Relaxed structures: Na5AgF6

A uniaxial stress strained Na5AgF6 along [100]. Positive strain is tensile. Indices refer to the conventional cell of the ordered crystal (P2/m). On the cubic axes of the simpler crystal in which Na and Ag aren't told apart, [100] is of the type <211>. The atoms and the rest of the lattice relaxed, so that the only stress is the imposed one.

Na5AgF6 (P2/m), +0.8% uniaxial strain along [100], relaxed in PBE (GPAW):
{"group": "P2/m", "cell": {"a": 5.884, "b": 3.337, "c": 8.278, "beta": 90.75}, "sites": [["Ag", "1h", 0.5, 0.5, 0.5], ["F", "1a", 0, 0, 0], ["F", "1e", 0.5, 0.5, 0], ["F", "2m", 0.3162, 0, 0.6835], ["F", "2n", 0.1594, 0.5, 0.3279], ["Na", "1c", 0, 0, 0.5], ["Na", "2m", 0.3361, 0, 0.1654], ["Na", "2n", 0.1637, 0.5, 0.8405]]}

Na5AgF6 (P2/m), +1.6% uniaxial strain along [100], relaxed in PBE (GPAW):
{"group": "P2/m", "cell": {"a": 5.93, "b": 3.331, "c": 8.257, "beta": 90.76}, "sites": [["Ag", "1h", 0.5, 0.5, 0.5], ["F", "1a", 0, 0, 0], ["F", "1e", 0.5, 0.5, 0], ["F", "2m", 0.3161, 0, 0.6832], ["F", "2n", 0.1593, 0.5, 0.3281], ["Na", "1c", 0, 0, 0.5], ["Na", "2m", 0.3361, 0, 0.1656], ["Na", "2n", 0.1635, 0.5, 0.8404]]}

Na5AgF6 (P2/m), +2.4% uniaxial strain along [100], relaxed in PBE (GPAW):
{"group": "P2/m", "cell": {"a": 5.977, "b": 3.324, "c": 8.236, "beta": 90.74}, "sites": [["Ag", "1h", 0.5, 0.5, 0.5], ["F", "1a", 0, 0, 0], ["F", "1e", 0.5, 0.5, 0], ["F", "2m", 0.3158, 0, 0.6827], ["F", "2n", 0.1593, 0.5, 0.3281], ["Na", "1c", 0, 0, 0.5], ["Na", "2m", 0.3362, 0, 0.1657], ["Na", "2n", 0.1632, 0.5, 0.8403]]}

Na5AgF6 (P2/m), +2.4% uniaxial strain along [100], other dimensions held, relaxed in PBE (GPAW):
{"group": "P2/m", "cell": {"a": 5.977, "b": 3.344, "c": 8.3, "beta": 90.72}, "sites": [["Ag", "1h", 0.5, 0.5, 0.5], ["F", "1a", 0, 0, 0], ["F", "1e", 0.5, 0.5, 0], ["F", "2m", 0.316, 0, 0.6827], ["F", "2n", 0.1601, 0.5, 0.3283], ["Na", "1c", 0, 0, 0.5], ["Na", "2m", 0.3364, 0, 0.1656], ["Na", "2n", 0.1632, 0.5, 0.8401]]}
